Relaxed structures: In2Al2AsSb3

The amount of Ti in In2Al2AsSb3 was varied, by putting it in place of one In atom (next to 4 Sb) in cells of 32 and 16 atoms. In each cell the atoms and the lattice relaxed.

Ti substituting for In (next to 4 Sb) in In2Al2AsSb3 (Pmm2), 12.5% Ti, spin-polarized, relaxed in r2SCAN (VASP):
{"group": "Fmm2", "cell": {"a": 8.809, "b": 17.449, "c": 25.215}, "sites": [["Al", "16e", 0.248, 0.1251, 0.6225], ["Al", "16e", 0.2491, 0.125, 0.8817], ["As", "8b", 0.25, 0.25, 0.4326], ["As", "8d", 0.2476, 0, 0.933], ["In", "4a", 0, 0, 0.4923], ["In", "4a", 0, 0, 0.752], ["In", "4a", 0, 0, 0.9943], ["In", "8c", 0, 0.2451, 0.2527], ["In", "8c", 0, 0.2497, 0.9928], ["Sb", "8b", 0.25, 0.25, 0.1838], ["Sb", "8c", 0, 0.1177, 0.3224], ["Sb", "8c", 0, 0.125, 0.5617], ["Sb", "8c", 0, 0.1257, 0.0631], ["Sb", "8c", 0, 0.127, 0.8209], ["Sb", "8d", 0.2436, 0, 0.1835], ["Ti", "4a", 0, 0, 0.2513]]}

Ti substituting for In (next to 4 Sb) in In2Al2AsSb3 (Pmm2), 12.5% Ti, spin-polarized, relaxed in PBEsol (VASP):
{"group": "Fmm2", "cell": {"a": 8.782, "b": 17.39, "c": 25.075}, "sites": [["Al", "16e", 0.2484, 0.1249, 0.6227], ["Al", "16e", 0.2485, 0.1249, 0.8815], ["As", "8b", 0.25, 0.25, 0.4327], ["As", "8d", 0.2476, 0, 0.9331], ["In", "4a", 0, 0, 0.4922], ["In", "4a", 0, 0, 0.7508], ["In", "4a", 0, 0, 0.9943], ["In", "8c", 0, 0.2452, 0.2527], ["In", "8c", 0, 0.2498, 0.9928], ["Sb", "8b", 0.25, 0.25, 0.184], ["Sb", "8c", 0, 0.1171, 0.3217], ["Sb", "8c", 0, 0.1248, 0.5619], ["Sb", "8c", 0, 0.1258, 0.063], ["Sb", "8c", 0, 0.1266, 0.8205], ["Sb", "8d", 0.2386, 0, 0.1844], ["Ti", "4a", 0, 0, 0.2521]]}

Ti substituting for In (next to 4 Sb) in In2Al2AsSb3 (Pmm2), 25% Ti, spin-polarized, relaxed in r2SCAN (VASP):
16
Lattice="0 -4.3698 4.3369 0 4.3698 4.3369 -12.7161 0 4.3369" pbc="T T T"
Sb -4.866 0.072 2.168
Al -12.541 0 4.337
Al -6.426 0 4.337
Sb -1.364 2.185 4.254
Sb -1.364 -2.185 4.42
In -9.709 -2.185 6.505
Ti -3.13 -2.185 6.505
Sb -4.866 -0.072 6.505
As -11.24 -0.002 6.505
In -9.712 2.185 6.505
In -3.115 2.185 6.505
Sb -7.953 -2.185 8.674
Al -12.541 0 8.674
Al -6.426 0 8.674
Sb -7.953 2.185 8.673
As -11.24 0.002 10.842

Ti substituting for In (next to 4 Sb) in In2Al2AsSb3 (Pmm2), 25% Ti, spin-polarized, relaxed in PBEsol (VASP):
16
Lattice="0 -4.352 4.3215 0 4.352 4.3215 -12.6361 0 4.3215" pbc="T T T"
Sb -4.811 0.086 2.161
Sb -1.379 2.176 4.204
Al -12.471 0 4.321
Al -6.376 0 4.321
Sb -1.379 -2.176 4.439
In -9.642 -2.176 6.482
Ti -3.122 -2.176 6.482
Sb -4.811 -0.086 6.482
As -11.172 -0.008 6.482
In -9.66 2.176 6.482
In -3.08 2.176 6.482
Sb -7.902 -2.176 8.649
Al -12.471 0 8.643
Al -6.376 0 8.643
Sb -7.902 2.176 8.637
As -11.172 0.008 10.804
